Tetragonal HgSn4Se5 from first principles

HgSn4Se5 was built from CdSn4Se5 (I4) by replacing Cd by Hg.

How was it computed?
PBEsol: plane-wave DFT (our DFT code), gave the structure
PET-MAD-S 1.6: machine-learned potential, relaxed for itself

Computing times, on virtual CPUs of a shared AMD EPYC server
Method | k-points | One run
PBEsol (our DFT code) | 6×6×6 | 67 s on 1 CPU
r2SCAN (VASP) | 6×6×6 | not given
TASK (VASP) | 6×6×6 | not given
PET-MAD-S 1.6 | n/a | under 1 s on 1 CPU
One run is the wall time to compute the 10-atom cell from scratch, at fixed geometry with those k-points, plus any analysis of its bands, orbitals and charges, which differs between methods.

The density of states is a broadened average over interpolated bands, and can be 20% or more from the value at the Fermi level itself.

Where are the atoms?
data_HgSn4Se5
_symmetry_space_group_name_H-M 'I4/m'
_symmetry_Int_Tables_number 87
_cell_length_a 9.356
_cell_length_b 9.356
_cell_length_c 5.841
_cell_angle_alpha 90
_cell_angle_beta 90
_cell_angle_gamma 90
loop_
_atom_site_label
_atom_site_fract_x
_atom_site_fract_y
_atom_site_fract_z
Se1 0 0 0.5
Se2 0.0981 0.3049 0
Hg1 0 0 0
Sn1 0.4017 0.2 0

What does the calculation predict?
Formation energy (eV/atom): PBEsol gives −0.374, PET-MAD-S 1.6 gives −0.361
Volume per atom (Å³): PBEsol gives 25.56, PET-MAD-S 1.6 gives 26.49
Bulk modulus (GPa): PBEsol gives 57, PET-MAD-S 1.6 gives 52
Density of states at E_F (states/eV per atom): PBEsol gives 0.29
Shear modulus (GPa): PBEsol gives 19, PET-MAD-S 1.6 gives 17
Debye temperature from elasticity (K): PBEsol gives 190, PET-MAD-S 1.6 gives 179

It has no band gap in PBEsol.

What is known of its stability?
At 0 K, PET-MAD-S 1.6 finds a vibration that is very soft or unstable.